Relaxed structures: LiNbIrAl

One point defect at a time was put into LiNbIrAl: Li vacancy; Ir-on-Al antisite; Li-on-Ir antisite. The perfect cell has 32 atoms. Its lattice was held, and the atoms relaxed.

LiNbIrAl (F-43m), relaxed in BEEF-vdW (VASP):
{"group": "F-43m", "cell": {"a": 6.169}, "sites": [["Al", "4c", 0.25, 0.25, 0.25], ["Ir", "4b", 0, 0, 0.5], ["Li", "4a", 0, 0, 0], ["Nb", "4d", 0.25, 0.25, 0.75]]}

LiNbIrAl (F-43m), relaxed in LAK (VASP):
{"group": "F-43m", "cell": {"a": 6.187}, "sites": [["Al", "4c", 0.25, 0.25, 0.25], ["Ir", "4b", 0, 0, 0.5], ["Li", "4a", 0, 0, 0], ["Nb", "4d", 0.25, 0.25, 0.75]]}

A neutral Li vacancy in LiNbIrAl (F-43m), 32-atom cell, relaxed in r2SCAN (our DFT code):
{"group": "F-43m", "cell": {"a": 12.279}, "sites": [["Al", "16e", 0.1229, 0.1229, 0.8771], ["Al", "16e", 0.126, 0.126, 0.374], ["Ir", "4c", 0.25, 0.25, 0.25], ["Ir", "4d", 0.25, 0.25, 0.75], ["Ir", "24f", 0, 0, 0.2513], ["Li", "4b", 0, 0, 0.5], ["Li", "24g", 0.0014, 0.25, 0.25], ["Nb", "16e", 0.1217, 0.1217, 0.1217], ["Nb", "16e", 0.1252, 0.1252, 0.6252]]}

A neutral Li vacancy in LiNbIrAl (F-43m), 32-atom cell, relaxed in PBEsol (our DFT code):
{"group": "F-43m", "cell": {"a": 12.223}, "sites": [["Al", "16e", 0.1228, 0.1228, 0.8772], ["Al", "16e", 0.126, 0.126, 0.374], ["Ir", "4c", 0.25, 0.25, 0.25], ["Ir", "4d", 0.25, 0.25, 0.75], ["Ir", "24f", 0, 0, 0.2514], ["Li", "4b", 0, 0, 0.5], ["Li", "24g", 0.0013, 0.25, 0.25], ["Nb", "16e", 0.1217, 0.1217, 0.1217], ["Nb", "16e", 0.1252, 0.1252, 0.6252]]}

A neutral Li vacancy in LiNbIrAl (F-43m), 32-atom cell, relaxed in BEEF-vdW (VASP):
{"group": "F-43m", "cell": {"a": 12.337}, "sites": [["Al", "16e", 0.1231, 0.1231, 0.8769], ["Al", "16e", 0.1259, 0.1259, 0.3741], ["Ir", "4c", 0.25, 0.25, 0.25], ["Ir", "4d", 0.25, 0.25, 0.75], ["Ir", "24f", 0, 0, 0.2513], ["Li", "4b", 0, 0, 0.5], ["Li", "24g", 0.0023, 0.25, 0.25], ["Nb", "16e", 0.1216, 0.1216, 0.1216], ["Nb", "16e", 0.1252, 0.1252, 0.6252]]}

A neutral Ir-on-Al antisite in LiNbIrAl (F-43m), 32-atom cell, spin-polarized, relaxed in r2SCAN (our DFT code):
{"group": "F-43m", "cell": {"a": 12.279}, "sites": [["Al", "4b", 0, 0, 0.5], ["Al", "24g", 0.0007, 0.25, 0.75], ["Ir", "4a", 0, 0, 0], ["Ir", "16e", 0.125, 0.125, 0.375], ["Ir", "16e", 0.1283, 0.1283, 0.8717], ["Li", "16e", 0.1251, 0.1251, 0.1251], ["Li", "16e", 0.1254, 0.1254, 0.6254], ["Nb", "4c", 0.25, 0.25, 0.25], ["Nb", "4d", 0.25, 0.25, 0.75], ["Nb", "24f", 0, 0, 0.2485]]}

A neutral Ir-on-Al antisite in LiNbIrAl (F-43m), 32-atom cell, spin-polarized, relaxed in PBEsol (our DFT code):
{"group": "F-43m", "cell": {"a": 12.223}, "sites": [["Al", "4b", 0, 0, 0.5], ["Al", "24g", 0.0008, 0.25, 0.75], ["Ir", "4a", 0, 0, 0], ["Ir", "16e", 0.125, 0.125, 0.375], ["Ir", "16e", 0.1282, 0.1282, 0.8718], ["Li", "16e", 0.1251, 0.1251, 0.1251], ["Li", "16e", 0.1254, 0.1254, 0.6254], ["Nb", "4c", 0.25, 0.25, 0.25], ["Nb", "4d", 0.25, 0.25, 0.75], ["Nb", "24f", 0, 0, 0.2483]]}

A neutral Ir-on-Al antisite in LiNbIrAl (F-43m), 32-atom cell, spin-polarized, relaxed in BEEF-vdW (VASP):
{"group": "F-43m", "cell": {"a": 12.337}, "sites": [["Al", "4b", 0, 0, 0.5], ["Al", "24g", 0.0006, 0.25, 0.75], ["Ir", "4a", 0, 0, 0], ["Ir", "16e", 0.125, 0.125, 0.375], ["Ir", "16e", 0.1286, 0.1286, 0.8714], ["Li", "16e", 0.1253, 0.1253, 0.1253], ["Li", "16e", 0.1257, 0.1257, 0.6257], ["Nb", "4c", 0.25, 0.25, 0.25], ["Nb", "4d", 0.25, 0.25, 0.75], ["Nb", "24f", 0, 0, 0.2485]]}

A neutral Li-on-Ir antisite in LiNbIrAl (F-43m), 32-atom cell, relaxed in r2SCAN (our DFT code):
{"group": "F-43m", "cell": {"a": 12.279}, "sites": [["Al", "16e", 0.1247, 0.1247, 0.3753], ["Al", "16e", 0.1261, 0.1261, 0.8739], ["Ir", "4c", 0.25, 0.25, 0.25], ["Ir", "24f", 0, 0, 0.2501], ["Li", "4a", 0, 0, 0], ["Li", "4b", 0, 0, 0.5], ["Li", "4d", 0.25, 0.25, 0.75], ["Li", "24g", 0.0034, 0.25, 0.25], ["Nb", "16e", 0.1247, 0.1247, 0.1247], ["Nb", "16e", 0.1264, 0.1264, 0.6264]]}

A neutral Li-on-Ir antisite in LiNbIrAl (F-43m), 32-atom cell, relaxed in PBEsol (our DFT code):
{"group": "F-43m", "cell": {"a": 12.223}, "sites": [["Al", "16e", 0.1247, 0.1247, 0.3753], ["Al", "16e", 0.1263, 0.1263, 0.8737], ["Ir", "4c", 0.25, 0.25, 0.25], ["Ir", "24f", 0, 0, 0.2501], ["Li", "4a", 0, 0, 0], ["Li", "4b", 0, 0, 0.5], ["Li", "4d", 0.25, 0.25, 0.75], ["Li", "24g", 0.0035, 0.25, 0.25], ["Nb", "16e", 0.1246, 0.1246, 0.1246], ["Nb", "16e", 0.1261, 0.1261, 0.6261]]}

A neutral Li-on-Ir antisite in LiNbIrAl (F-43m), 32-atom cell, relaxed in BEEF-vdW (VASP):
{"group": "F-43m", "cell": {"a": 12.337}, "sites": [["Al", "16e", 0.1247, 0.1247, 0.3753], ["Al", "16e", 0.1265, 0.1265, 0.8735], ["Ir", "4c", 0.25, 0.25, 0.25], ["Ir", "24f", 0, 0, 0.25], ["Li", "4a", 0, 0, 0], ["Li", "4b", 0, 0, 0.5], ["Li", "4d", 0.25, 0.25, 0.75], ["Li", "24g", 0.0036, 0.25, 0.25], ["Nb", "16e", 0.1247, 0.1247, 0.1247], ["Nb", "16e", 0.1265, 0.1265, 0.6265]]}

A neutral Li-on-Ir antisite in LiNbIrAl (F-43m), 32-atom cell, relaxed in LAK (VASP):
{"group": "F-43m", "cell": {"a": 12.374}, "sites": [["Al", "16e", 0.1244, 0.1244, 0.3756], ["Al", "16e", 0.1257, 0.1257, 0.8743], ["Ir", "4c", 0.25, 0.25, 0.25], ["Ir", "24f", 0, 0, 0.25], ["Li", "4a", 0, 0, 0], ["Li", "4b", 0, 0, 0.5], ["Li", "4d", 0.25, 0.25, 0.75], ["Li", "24g", 0.0036, 0.25, 0.25], ["Nb", "16e", 0.1247, 0.1247, 0.1247], ["Nb", "16e", 0.1274, 0.1274, 0.6274]]}
